Relaxed structures: MgThN2

In MgThN2, a fraction x of the Mg atoms was replaced by Zn. Every composition used one cell of 8 atoms with 2 of these sites, and the atoms and the lattice relaxed.

MgThN2 (Pmmn), relaxed in PBEsol (VASP):
{"group": "Pmmn", "origin": 2, "cell": {"a": 3.664, "b": 4.329, "c": 7.794}, "sites": [["Mg", "2a", 0.25, 0.25, 0.9448], ["N", "2b", 0.25, 0.75, 0.4526], ["N", "2b", 0.25, 0.75, 0.8882], ["Th", "2a", 0.25, 0.25, 0.3505]]}

MgThN2 (Pmmn), relaxed in r2SCAN (our DFT code):
{"group": "Pmmn", "origin": 2, "cell": {"a": 3.69, "b": 4.308, "c": 7.986}, "sites": [["Mg", "2a", 0.25, 0.25, 0.9527], ["N", "2b", 0.25, 0.75, 0.4557], ["N", "2b", 0.25, 0.75, 0.8891], ["Th", "2a", 0.25, 0.25, 0.3521]]}

MgThN2 (Pmmn), relaxed in rVV10+SOC (our DFT code):
{"group": "Pmmn", "origin": 2, "cell": {"a": 3.717, "b": 4.359, "c": 7.987}, "sites": [["Mg", "2a", 0.25, 0.25, 0.9495], ["N", "2b", 0.25, 0.75, 0.4533], ["N", "2b", 0.25, 0.75, 0.8889], ["Th", "2a", 0.25, 0.25, 0.3514]]}

MgZnTh2N4 (Pmm2), relaxed in PBEsol (VASP):
{"group": "Pmm2", "cell": {"a": 3.667, "b": 4.226, "c": 7.931}, "sites": [["Mg", "1d", 0.5, 0.5, 0.9538], ["N", "1b", 0, 0.5, 0.1101], ["N", "1b", 0, 0.5, 0.5412], ["N", "1c", 0.5, 0, 0.463], ["N", "1c", 0.5, 0, 0.8874], ["Th", "1a", 0, 0, 0.6512], ["Th", "1d", 0.5, 0.5, 0.3509], ["Zn", "1a", 0, 0, 0.0425]]}

MgZnTh2N4 (Pmm2), relaxed in rVV10+SOC (our DFT code):
{"group": "Pmm2", "cell": {"a": 3.727, "b": 4.291, "c": 8.062}, "sites": [["Mg", "1d", 0.5, 0.5, 0.9552], ["N", "1b", 0, 0.5, 0.1101], ["N", "1b", 0, 0.5, 0.5428], ["N", "1c", 0.5, 0, 0.4609], ["N", "1c", 0.5, 0, 0.8856], ["Th", "1a", 0, 0, 0.6502], ["Th", "1d", 0.5, 0.5, 0.352], ["Zn", "1a", 0, 0, 0.0432]]}

ZnThN2 (Pmmn), relaxed in PBEsol (VASP):
{"group": "Pmmn", "origin": 2, "cell": {"a": 3.669, "b": 4.189, "c": 7.859}, "sites": [["N", "2b", 0.25, 0.75, 0.4638], ["N", "2b", 0.25, 0.75, 0.8933], ["Th", "2a", 0.25, 0.25, 0.3473], ["Zn", "2a", 0.25, 0.25, 0.9545]]}

ZnThN2 (Pmmn), relaxed in r2SCAN (our DFT code):
{"group": "Pmmn", "origin": 2, "cell": {"a": 3.69, "b": 4.199, "c": 7.991}, "sites": [["N", "2b", 0.25, 0.75, 0.4634], ["N", "2b", 0.25, 0.75, 0.8932], ["Th", "2a", 0.25, 0.25, 0.3488], ["Zn", "2a", 0.25, 0.25, 0.9588]]}

ZnThN2 (Pmmn), relaxed in rVV10+SOC (our DFT code):
{"group": "Pmmn", "origin": 2, "cell": {"a": 3.736, "b": 4.276, "c": 7.971}, "sites": [["N", "2b", 0.25, 0.75, 0.4611], ["N", "2b", 0.25, 0.75, 0.8908], ["Th", "2a", 0.25, 0.25, 0.3488], ["Zn", "2a", 0.25, 0.25, 0.9534]]}
